Relaxed structures: BaSrCa2Pt

In BaSrCa2Pt, one Ca atom in 12 was replaced by Zr or La. All runs used one cell of 30 atoms, in which the atoms and the lattice relaxed.

BaSrCa2Pt (P2/m), relaxed in r2SCAN:
{"group": "P2/m", "cell": {"a": 5.782, "b": 5.789, "c": 6.03, "beta": 90.01}, "sites": [["Ba", "1a", 0, 0, 0], ["Ca", "1f", 0, 0.5, 0.5], ["Ca", "1g", 0.5, 0, 0.5], ["Pt", "1h", 0.5, 0.5, 0.5], ["Sr", "1e", 0.5, 0.5, 0]]}

BaSrCa2Pt (started in P2/m), relaxed in PBEsol:
{"group": "Pmmm", "cell": {"a": 5.707, "b": 5.715, "c": 5.93}, "sites": [["Ba", "1a", 0, 0, 0], ["Ca", "1d", 0.5, 0, 0.5], ["Ca", "1g", 0, 0.5, 0.5], ["Pt", "1h", 0.5, 0.5, 0.5], ["Sr", "1f", 0.5, 0.5, 0]]}

BaSrCa2Pt (P2/m), relaxed in r2SCAN+D3(BJ)-ATM:
{"group": "P2/m", "cell": {"a": 5.749, "b": 5.757, "c": 5.998, "beta": 90.01}, "sites": [["Ba", "1a", 0, 0, 0], ["Ca", "1f", 0, 0.5, 0.5], ["Ca", "1g", 0.5, 0, 0.5], ["Pt", "1h", 0.5, 0.5, 0.5], ["Sr", "1e", 0.5, 0.5, 0]]}

Zr substituting for Ca in BaSrCa2Pt (P2/m), 1 in 12, relaxed in r2SCAN:
{"group": "C2/m", "cell": {"a": 16.562, "b": 11.58, "c": 13.34, "beta": 111.27}, "sites": [["Ba", "4e", 0.25, 0.25, 0], ["Ba", "8j", 0.0794, 0.2619, 0.3434], ["Ca", "2c", 0, 0, 0.5], ["Ca", "4g", 0, 0.2496, 0], ["Ca", "4i", 0.1673, 0.5, 0.166], ["Ca", "4i", 0.168, 0, 0.1725], ["Ca", "8j", 0.1658, 0.2501, 0.6646], ["Pt", "2a", 0, 0, 0], ["Pt", "2b", 0, 0.5, 0], ["Pt", "4i", 0.1544, 0.5, 0.6546], ["Pt", "4i", 0.1661, 0, 0.6667], ["Sr", "4i", 0.0805, 0, 0.8315], ["Sr", "4i", 0.0813, 0.5, 0.8317], ["Sr", "4i", 0.2497, 0, 0.4996], ["Zr", "2d", 0, 0.5, 0.5]]}

Zr substituting for Ca in BaSrCa2Pt (P2/m), 1 in 12, relaxed in PBEsol:
{"group": "C2/m", "cell": {"a": 16.334, "b": 11.416, "c": 13.125, "beta": 111.03}, "sites": [["Ba", "4e", 0.25, 0.25, 0], ["Ba", "8j", 0.0793, 0.2627, 0.3431], ["Ca", "2c", 0, 0, 0.5], ["Ca", "4g", 0, 0.2496, 0], ["Ca", "4i", 0.1672, 0.5, 0.1661], ["Ca", "4i", 0.1678, 0, 0.1723], ["Ca", "8j", 0.1657, 0.2503, 0.6645], ["Pt", "2a", 0, 0, 0], ["Pt", "2b", 0, 0.5, 0], ["Pt", "4i", 0.1557, 0.5, 0.6559], ["Pt", "4i", 0.1662, 0, 0.6667], ["Sr", "4i", 0.0804, 0, 0.8312], ["Sr", "4i", 0.0817, 0.5, 0.8318], ["Sr", "4i", 0.2492, 0, 0.4988], ["Zr", "2d", 0, 0.5, 0.5]]}

Zr substituting for Ca in BaSrCa2Pt (P2/m), 1 in 12, relaxed in r2SCAN+D3(BJ)-ATM:
{"group": "C2/m", "cell": {"a": 16.474, "b": 11.516, "c": 13.269, "beta": 111.3}, "sites": [["Ba", "4e", 0.25, 0.25, 0], ["Ba", "8j", 0.0796, 0.2617, 0.3433], ["Ca", "2c", 0, 0, 0.5], ["Ca", "4g", 0, 0.2496, 0], ["Ca", "4i", 0.1673, 0.5, 0.166], ["Ca", "4i", 0.1681, 0, 0.1725], ["Ca", "8j", 0.1658, 0.2502, 0.6646], ["Pt", "2a", 0, 0, 0], ["Pt", "2b", 0, 0.5, 0], ["Pt", "4i", 0.1551, 0.5, 0.6553], ["Pt", "4i", 0.1661, 0, 0.6667], ["Sr", "4i", 0.0804, 0, 0.8315], ["Sr", "4i", 0.0813, 0.5, 0.8316], ["Sr", "4i", 0.2496, 0, 0.4995], ["Zr", "2d", 0, 0.5, 0.5]]}

La substituting for Ca in BaSrCa2Pt (P2/m), 1 in 12, relaxed in r2SCAN:
{"group": "C2/m", "cell": {"a": 16.724, "b": 11.621, "c": 13.408, "beta": 110.85}, "sites": [["Ba", "4e", 0.25, 0.25, 0], ["Ba", "8j", 0.0829, 0.2505, 0.3341], ["Ca", "2c", 0, 0, 0.5], ["Ca", "4g", 0, 0.2495, 0], ["Ca", "4i", 0.1663, 0.5, 0.167], ["Ca", "4i", 0.1668, 0, 0.1675], ["Ca", "8j", 0.1664, 0.2485, 0.6668], ["La", "2d", 0, 0.5, 0.5], ["Pt", "2a", 0, 0, 0], ["Pt", "2b", 0, 0.5, 0], ["Pt", "4i", 0.1636, 0.5, 0.6637], ["Pt", "4i", 0.1664, 0, 0.6676], ["Sr", "4i", 0.0829, 0.5, 0.8347], ["Sr", "4i", 0.083, 0, 0.8342], ["Sr", "4i", 0.2495, 0, 0.5011]]}

La substituting for Ca in BaSrCa2Pt (P2/m), 1 in 12, relaxed in PBEsol:
{"group": "C2/m", "cell": {"a": 16.473, "b": 11.462, "c": 13.191, "beta": 110.67}, "sites": [["Ba", "4e", 0.25, 0.25, 0], ["Ba", "8j", 0.0832, 0.2504, 0.3337], ["Ca", "2c", 0, 0, 0.5], ["Ca", "4g", 0, 0.2496, 0], ["Ca", "4i", 0.1665, 0.5, 0.1667], ["Ca", "4i", 0.1668, 0, 0.1673], ["Ca", "8j", 0.1657, 0.2487, 0.6661], ["La", "2d", 0, 0.5, 0.5], ["Pt", "2a", 0, 0, 0], ["Pt", "2b", 0, 0.5, 0], ["Pt", "4i", 0.1637, 0.5, 0.6639], ["Pt", "4i", 0.1663, 0, 0.6675], ["Sr", "4i", 0.0826, 0.5, 0.8342], ["Sr", "4i", 0.083, 0, 0.834], ["Sr", "4i", 0.2499, 0, 0.5012]]}

La substituting for Ca in BaSrCa2Pt (P2/m), 1 in 12, relaxed in r2SCAN+D3(BJ)-ATM:
{"group": "C2/m", "cell": {"a": 16.633, "b": 11.552, "c": 13.336, "beta": 110.85}, "sites": [["Ba", "4e", 0.25, 0.25, 0], ["Ba", "8j", 0.0828, 0.2506, 0.3341], ["Ca", "2c", 0, 0, 0.5], ["Ca", "4g", 0, 0.2495, 0], ["Ca", "4i", 0.1663, 0.5, 0.1671], ["Ca", "4i", 0.1667, 0, 0.1675], ["Ca", "8j", 0.1666, 0.2485, 0.667], ["La", "2d", 0, 0.5, 0.5], ["Pt", "2a", 0, 0, 0], ["Pt", "2b", 0, 0.5, 0], ["Pt", "4i", 0.164, 0.5, 0.6642], ["Pt", "4i", 0.1664, 0, 0.6676], ["Sr", "4i", 0.083, 0.5, 0.8349], ["Sr", "4i", 0.0831, 0, 0.8342], ["Sr", "4i", 0.2493, 0, 0.5009]]}
